Magnetic moments of TbMnB3 (Cmcm)

The starting structure is that of VCoB3 (Cmcm), with V replaced by Tb, and Co replaced by Mn.

Method
VASP relaxed the atoms and the lattice in PBE, with PBE PAW potentials (B, Mn_pv, Tb_3), a 520 eV cutoff, Gaussian smearing of 0.1 eV and 9×8×1 k-points along the computed cell's own vectors. The spins are collinear and spin–orbit coupling is left out, so no moment has an orbital part. An atom's moment is the part within a sphere round it, so the atoms' moments needn't add up to the cell's. In a test, such moments on V to Ni lay typically 0.2 to 0.4 μB from measured ordered moments. In a test, a search of spin orders like the one below ended with antiparallel spins for three in four known antiferromagnets, and with parallel ones for seven in eight ferromagnets.

Computing times, on virtual CPUs of a shared server
Method | k-points | Work | Runs | Total CPU time
PBE (VASP) | 9×8×1 | 1 cell of 20 atoms, relaxed | 9 | 2.2 h
A total includes any relaxation, mostly from another method's geometry, and further runs for band edges, spin states, other properties or references, whose cells and meshes can differ.

The 4f electrons of Tb are frozen in the core, as in Tb³⁺, so no computed moment includes theirs. By Hund's rules the free ion has 9 μB, from spin and orbit together, and a crystal's field can lower that. The PBE formation energy is against the pure elements, each relaxed by the same method, and has no fitted corrections. In a test on known compounds, such values lay typically 0.05 eV per atom from measured enthalpies, and over 0.18 in one case of ten. It doesn't show whether the crystal is stable against other compounds.

Structure
The crystal is orthorhombic (Cmcm). Its 20-atom cell in extended XYZ format, in Å:
20
Lattice="0 0 -3.1016 -3.3665 0 0 0 21.4009 0" pbc="T T T"
B 0 7.437 -2.326
B -1.683 3.263 -0.775
B 0 10.439 -2.326
B -1.683 0.261 -0.775
B 0 6.707 -0.775
B -1.683 3.994 -2.326
B -1.683 18.138 -2.326
B 0 13.964 -0.775
B -1.683 21.14 -2.326
B 0 10.962 -0.775
B -1.683 17.407 -0.775
B 0 14.694 -2.326
Mn -1.683 6.164 -2.326
Mn 0 4.537 -0.775
Mn 0 16.864 -2.326
Mn -1.683 15.237 -0.775
Tb 0 1.797 -2.326
Tb -1.683 8.904 -0.775
Tb -1.683 12.497 -2.326
Tb 0 19.604 -0.775

Spin moments in μB, without the 4f electrons of Tb, in the same order of atoms:
PBE: −0.04 −0.04 0.00 0.00 −0.08 −0.08 0.04 0.04 0.00 0.00 0.08 0.08 2.12 2.12 −2.12 −2.12 −0.02 −0.02 0.02 0.02

Results
Net spin moment of the 20-atom cell, without the 4f electrons of Tb: PBE gives 0.00 μB
Formation energy: PBE gives −0.346 eV/atom
Volume: PBE gives 11.17 Å³ per atom

In PBE the state given has antiparallel spins that cancel, and no gap or one of under 0.1 eV. Its spins started with sizes of 4 μB on Mn. The cell was doubled to hold this order. The crystal was first relaxed from a start with parallel spins, and two other patterns of signs were then tried at that geometry. The lower lay 7 meV per atom of Mn below the first state, so it was relaxed in its turn and is the one given. The first had parallel spins, with a net moment of 7.71 μB for this cell. So small a difference leaves the true order open. The relaxation kept the symmetry of the atoms and their starting spins. Any distortions of under 0.02 Å were then averaged out.